Relaxed structures: ZnIn2SiO6

In ZnIn2SiO6, every Zn atom was replaced by Mg or Cd. Each began in the structure of ZnIn2SiO6, and the atoms and the lattice relaxed within its symmetry.

ZnIn2SiO6 (R3), relaxed in WC (SIESTA):
{"group": "R3", "cell": {"a": 5.231, "c": 13.53}, "sites": [["In", "3a", 0, 0, 0.2567], ["In", "3a", 0, 0, 0.7658], ["O", "9b", 0.0193, 0.3998, 0.2113], ["O", "9b", 0.0738, 0.6962, 0.0548], ["Si", "3a", 0, 0, 0.4755], ["Zn", "3a", 0, 0, 0.9932]]}

MgIn2SiO6 (R3), relaxed in PBEsol (our DFT code):
{"group": "R3", "cell": {"a": 5.172, "c": 13.501}, "sites": [["In", "3a", 0, 0, 0.259], ["In", "3a", 0, 0, 0.764], ["Mg", "3a", 0, 0, 0.9843], ["O", "9b", 0.017, 0.4003, 0.2125], ["O", "9b", 0.0751, 0.7021, 0.0564], ["Si", "3a", 0, 0, 0.4752]]}

MgIn2SiO6 (R3), relaxed in WC (SIESTA):
{"group": "R3", "cell": {"a": 5.211, "c": 13.459}, "sites": [["In", "3a", 0, 0, 0.2393], ["In", "3a", 0, 0, 0.7439], ["Mg", "3a", 0, 0, 0.0159], ["O", "9b", 0.0384, 0.744, 0.6096], ["O", "9b", 0.0699, 0.3502, 0.1194], ["Si", "3a", 0, 0, 0.5242]]}

CdIn2SiO6 (R3), relaxed in WC (SIESTA):
{"group": "R3", "cell": {"a": 5.353, "c": 14.027}, "sites": [["Cd", "3a", 0, 0, 0.9961], ["In", "3a", 0, 0, 0.2602], ["In", "3a", 0, 0, 0.7745], ["O", "9b", 0.0043, 0.7367, 0.3885], ["O", "9b", 0.028, 0.3041, 0.5401], ["Si", "3a", 0, 0, 0.473]]}

CdIn2SiO6 (R3), held on the lattice of ZnIn2SiO6, relaxed in r2SCAN (our DFT code):
{"group": "R3", "cell": {"a": 5.195, "c": 13.642}, "sites": [["Cd", "3a", 0, 0, 0.0073], ["In", "3a", 0, 0, 0.2259], ["In", "3a", 0, 0, 0.739], ["O", "9b", 0.0575, 0.3631, 0.1259], ["O", "9b", 0.0679, 0.6693, 0.278], ["Si", "3a", 0, 0, 0.5267]]}

CdIn2SiO6 (R3), held on the lattice of ZnIn2SiO6, relaxed in PBEsol (our DFT code):
{"group": "R3", "cell": {"a": 5.2, "c": 13.624}, "sites": [["Cd", "3a", 0, 0, 0.0066], ["In", "3a", 0, 0, 0.2261], ["In", "3a", 0, 0, 0.7399], ["O", "9b", 0.0579, 0.3622, 0.1255], ["O", "9b", 0.0678, 0.669, 0.2783], ["Si", "3a", 0, 0, 0.5266]]}

CdIn2SiO6 (R3), held on the lattice of ZnIn2SiO6, relaxed in WC (SIESTA):
{"group": "R3", "cell": {"a": 5.232, "c": 13.531}, "sites": [["Cd", "3a", 0, 0, 0.0062], ["In", "3a", 0, 0, 0.2295], ["In", "3a", 0, 0, 0.7431], ["O", "9b", 0.0007, 0.7348, 0.6114], ["O", "9b", 0.0613, 0.3611, 0.1238], ["Si", "3a", 0, 0, 0.5258]]}
